Relaxed structures: CsPdCl3

Films of CsPdCl3 were cut with (010) or (110) faces. Each has the bulk's composition, and bare surfaces. The in-plane lattice was held at the bulk's, and all atoms relaxed.

CsPdCl3 (Ibam), relaxed in HSE06:
{"group": "Ibam", "cell": {"a": 10.636, "b": 13.98, "c": 9.058}, "sites": [["Cl", "8j", 0.0633, 0.3974, 0], ["Cl", "8j", 0.1531, 0.0018, 0.5], ["Cl", "8j", 0.2145, 0.2933, 0.5], ["Cs", "8g", 0, 0.1738, 0.25], ["Pd", "8j", 0.1447, 0.4478, 0.5]]}

CsPdCl3 (Ibam), relaxed in r2SCAN:
{"group": "Ibam", "cell": {"a": 10.631, "b": 13.815, "c": 8.662}, "sites": [["Cl", "8j", 0.062, 0.3948, 0], ["Cl", "8j", 0.1523, 0.0054, 0.5], ["Cl", "8j", 0.2193, 0.2926, 0.5], ["Cs", "8g", 0, 0.1758, 0.25], ["Pd", "8j", 0.1459, 0.4486, 0.5]]}

The (010) surface of CsPdCl3 (Ibam), 13.6 Å film, relaxed in HSE06:
40
Lattice="10.6356 0 0 0 9.0601 0 0 0 25.4793" pbc="T T F"
Cl 2.75 0 6.474
Cl 7.885 4.53 6.474
Cs 5.318 2.265 7.178
Cs 5.318 6.795 7.178
Cl 10.313 0 7.726
Cl 0.323 4.53 7.726
Pd 1.833 0 8.57
Pd 8.803 4.53 8.57
Cl 7.216 0 8.894
Cl 3.419 4.53 8.894
Cl 3.915 0 9.52
Cl 6.721 4.53 9.52
Pd 9.3 0 9.807
Pd 1.335 4.53 9.807
Cl 0.816 0 10.673
Cl 9.82 4.53 10.673
Cl 8.387 0 11.92
Cs 5.318 2.265 11.915
Cl 2.249 4.53 11.92
Cs 5.318 6.795 11.915
Cl 3.069 0 13.559
Cs 0 2.265 13.565
Cl 7.566 4.53 13.559
Cs 0 6.795 13.565
Cl 6.134 0 14.806
Cl 4.502 4.53 14.806
Pd 3.982 0 15.673
Pd 6.653 4.53 15.673
Cl 9.233 0 15.959
Cl 1.403 4.53 15.959
Cl 1.899 0 16.586
Cl 8.737 4.53 16.586
Pd 7.151 0 16.91
Pd 3.485 4.53 16.91
Cl 4.995 0 17.753
Cl 5.64 4.53 17.753
Cs 0 2.265 18.301
Cs 0 6.795 18.301
Cl 8.068 0 19.006
Cl 2.567 4.53 19.006

The (010) surface of CsPdCl3 (Ibam), 13.6 Å film, relaxed in PBEsol:
40
Lattice="10.4303 0 0 0 8.779 0 0 0 25.4793" pbc="T T F"
Cl 2.634 0 6.553
Cl 7.796 4.389 6.553
Cs 5.215 2.195 7.278
Cs 5.215 6.584 7.278
Cl 10.018 0 7.858
Cl 0.412 4.389 7.858
Pd 1.749 0 8.65
Pd 8.681 4.389 8.65
Cl 6.961 0 9.125
Cl 3.469 4.389 9.125
Cl 3.83 0 9.547
Cl 6.6 4.389 9.547
Pd 9.065 0 9.952
Pd 1.366 4.389 9.952
Cl 0.789 0 10.754
Cl 9.641 4.389 10.754
Cs 5.215 2.195 11.894
Cs 5.215 6.584 11.894
Cl 8.201 0 12.066
Cl 2.229 4.389 12.066
Cl 2.986 0 13.413
Cl 7.444 4.389 13.413
Cs 0 2.195 13.586
Cs 0 6.584 13.586
Cl 6.005 0 14.725
Cl 4.426 4.389 14.725
Pd 3.85 0 15.528
Pd 6.581 4.389 15.528
Cl 9.045 0 15.933
Cl 1.385 4.389 15.933
Cl 1.746 0 16.355
Cl 8.684 4.389 16.355
Pd 6.964 0 16.83
Pd 3.466 4.389 16.83
Cl 4.803 0 17.622
Cl 5.627 4.389 17.622
Cs 0 2.195 18.201
Cs 0 6.584 18.201
Cl 7.85 0 18.926
Cl 2.581 4.389 18.926

The (010) surface of CsPdCl3 (Ibam), 13.6 Å film, relaxed in r2SCAN:
40
Lattice="10.6293 0 0 0 8.6614 0 0 0 25.4793" pbc="T T F"
Cl 2.613 0 6.447
Cl 8.016 4.331 6.447
Cs 5.315 2.165 7.142
Cs 5.315 6.496 7.142
Cl 10.168 0 7.779
Cl 0.461 4.331 7.779
Pd 1.729 0 8.568
Pd 8.901 4.331 8.568
Cl 7.09 0 9.07
Cl 3.539 4.331 9.07
Cl 3.835 0 9.469
Cl 6.794 4.331 9.469
Pd 9.217 0 9.902
Pd 1.412 4.331 9.902
Cl 0.77 0 10.708
Cl 9.859 4.331 10.708
Cs 5.315 2.165 11.842
Cs 5.315 6.496 11.842
Cl 8.352 0 12.042
Cl 2.277 4.331 12.042
Cl 3.038 0 13.438
Cl 7.591 4.331 13.438
Cs 0 2.165 13.637
Cs 0 6.496 13.637
Cl 6.085 0 14.771
Cl 4.544 4.331 14.771
Pd 3.903 0 15.577
Pd 6.727 4.331 15.577
Cl 9.149 0 16.01
Cl 1.48 4.331 16.01
Cl 1.775 0 16.409
Cl 8.854 4.331 16.409
Pd 7.043 0 16.911
Pd 3.586 4.331 16.911
Cl 4.853 0 17.7
Cl 5.776 4.331 17.7
Cs 0 2.165 18.338
Cs 0 6.496 18.338
Cl 7.928 0 19.032
Cl 2.701 4.331 19.032

The (110) surface of CsPdCl3 (Ibam), 8.3 Å film, relaxed in HSE06:
20
Lattice="9.0601 0 0 -4.5301 8.7841 0 0 0 20.1017" pbc="T T F"
Cl 4.53 4.307 6.586
Cl 4.53 7.657 7.035
Cl 0 7.749 7.104
Cs 2.327 1.598 7.51
Cs 6.733 1.598 7.51
Pd 4.53 5.77 8.357
Cl 0 4.793 8.639
Pd 0 7.034 9.271
Cl 4.53 3.957 9.813
Cl 4.53 0.416 10.011
Cl 0 1.833 10.091
Cl 4.53 7.076 10.289
Pd 0 4 10.831
Cl 0 6.24 11.463
Pd 4.53 5.263 11.745
Cs 2.203 0.652 12.592
Cs 6.857 0.652 12.592
Cl 0 3.284 12.998
Cl 4.53 3.376 13.067
Cl 4.53 6.726 13.516

The (110) surface of CsPdCl3 (Ibam), 8.3 Å film, relaxed in PBEsol:
20
Lattice="8.779 0 0 -4.3895 8.551 0 0 0 20.1017" pbc="T T F"
Cl 4.389 4.265 6.59
Cl 0 7.573 7.113
Cl 4.389 7.568 7.116
Cs 2.257 1.652 7.57
Cs 6.522 1.652 7.57
Pd 4.389 5.667 8.385
Cl 0 4.644 8.651
Pd 0 6.872 9.27
Cl 4.389 3.826 9.772
Cl 4.389 0.474 9.99
Cl 0 1.716 10.111
Cl 4.389 6.915 10.329
Pd 0 3.868 10.832
Cl 0 6.097 11.451
Pd 4.389 5.074 11.716
Cs 2.132 0.538 12.532
Cs 6.647 0.538 12.532
Cl 0 3.168 12.989
Cl 4.389 3.173 12.985
Cl 4.389 6.476 13.512

The (110) surface of CsPdCl3 (Ibam), 8.3 Å film, relaxed in r2SCAN:
20
Lattice="8.6614 0 0 -4.3307 8.7167 0 0 0 20.1017" pbc="T T F"
Cl 4.331 4.413 6.529
Cl 0 7.686 7.071
Cl 4.331 7.726 7.106
Cs 2.221 1.725 7.509
Cs 6.441 1.725 7.509
Pd 4.331 5.795 8.366
Cl 0 4.728 8.635
Pd 0 6.99 9.249
Cl 4.331 3.912 9.749
Cl 4.331 0.452 9.967
Cl 0 1.78 10.135
Cl 4.331 7.037 10.352
Pd 0 3.959 10.853
Cl 0 6.221 11.467
Pd 4.331 5.154 11.736
Cs 2.11 0.508 12.592
Cs 6.551 0.508 12.592
Cl 4.331 3.223 12.995
Cl 0 3.263 13.03
Cl 4.331 6.536 13.573
